Relaxed structures: WO2F

In WO2F, every F atom was replaced by Cl or Br. Each began in the structure of WO2F, and the atoms and the lattice relaxed within its symmetry.

WO2F (P4/mmm), unstable to distortion according to a learned potential, relaxed in LDA (Quantum ESPRESSO):
{"group": "P4/mmm", "cell": {"a": 3.77, "c": 3.978}, "sites": [["F", "1c", 0.5, 0.5, 0], ["O", "2e", 0, 0.5, 0.5], ["W", "1d", 0.5, 0.5, 0.5]]}

WO2Cl (P4/mmm), unstable to distortion according to a learned potential, relaxed in LDA (Quantum ESPRESSO):
{"group": "P4/mmm", "cell": {"a": 3.771, "c": 4.768}, "sites": [["Cl", "1c", 0.5, 0.5, 0], ["O", "2e", 0, 0.5, 0.5], ["W", "1d", 0.5, 0.5, 0.5]]}

WO2Br (P4/mmm), unstable to distortion according to a learned potential, relaxed in LDA (Quantum ESPRESSO):
{"group": "P4/mmm", "cell": {"a": 3.77, "c": 5.113}, "sites": [["Br", "1c", 0.5, 0.5, 0], ["O", "2e", 0, 0.5, 0.5], ["W", "1d", 0.5, 0.5, 0.5]]}
